Computed properties of Ta2Nb2CrN5 (I4mm)

The starting structure is that of NbN (Fm-3m), with 2/5 of the Nb replaced by Ta and 1/5 of the Nb replaced by Cr in one ordered arrangement.

We optimised the atoms and lattice with plane-wave r2SCAN in our DFT code, keeping the symmetry. For comparison we relaxed it with PBEsol (our DFT code) and the machine-learned potential MACE-MPA-0.

Computing times, on virtual CPUs of a shared AMD EPYC server
Method | k-points | One run
r2SCAN (our DFT code) | 11×11×11 | 2.2 min on 2 CPUs
r2SCAN (VASP) | 11×11×11 | not given
PBEsol (our DFT code) | 11×11×11 | 2.8 min on 1 CPU
r2SCAN+rVV10 (our DFT code) | 11×11×11 | 1.7 min on 2 CPUs
OFR2 (VASP) | 11×11×11 | not given
HSE06 (our DFT code) | 6×6×6 | 63 s on 6 CPUs
MACE-MPA-0 | n/a | under 1 s on 1 CPU
PBEsol+DMFT (w2dynamics) | 12×12×12 | not given
One run is the wall time to compute the 10-atom cell from scratch, at fixed geometry with those k-points, plus any analysis of its bands, orbitals and charges, which differs between methods. DMFT's k-points and times are for primitive cells, which can have fewer atoms, and one run covers its bands and all the iterations of its loop.

r2SCAN tends to overstate a metal's moments. Bulk Ta2Nb2CrN5 was computed with parallel spins. At its relaxed geometry under PBEsol, the lower of two antiparallel starts ends about 45 meV per magnetic atom lower, so the moment, gap and stability given are not the ground state's.

data_Ta2Nb2CrN5
_symmetry_space_group_name_H-M 'I4mm'
_symmetry_Int_Tables_number 107
_cell_length_a 3.056
_cell_length_b 3.056
_cell_length_c 22.312
_cell_angle_alpha 90
_cell_angle_beta 90
_cell_angle_gamma 90
loop_
_atom_site_label
_atom_site_fract_x
_atom_site_fract_y
_atom_site_fract_z
N1 0 0 0.9933
N2 0 0 0.6094
N3 0 0 0.1985
N4 0 0 0.7916
N5 0 0 0.4058
Cr1 0 0 0.7007
Nb1 0 0 0.3023
Nb2 0 0 0.5084
Ta1 0 0 0.098
Ta2 0 0 0.892

Property | Method and value
Formation energy (eV/atom) | r2SCAN gives −1.046, PBEsol gives −1.012, MACE-MPA-0 gives −0.868
Spin moment per atom (μB) | r2SCAN gives 0.30, PBEsol gives 0.26
Volume per atom (Å³) | r2SCAN gives 10.42, PBEsol gives 10.18, MACE-MPA-0 gives 10.61
Bulk modulus (GPa) | PBEsol gives 327, MACE-MPA-0 gives 286

It has no band gap in r2SCAN, and the states at the Fermi level are mainly Nb d and Ta d. Dynamical mean-field theory (PBEsol+DMFT in w2dynamics; U = 5.7 eV and J = 0.7 eV on Cr d; U = 3.1 eV and J = 0.48 eV on Nb d; a static U of 6 eV on N p) describes the paramagnet at 600 K. Such results depend on U and J, and some true Mott insulators stay metals. The paramagnet is a metal whose carriers scatter off the localised d electrons of Cr, so no mass enhancement is given. It has unscreened d moments of up to 2.9 μB.

At 0 K, PBEsol finds no imaginary vibration at the zone centre.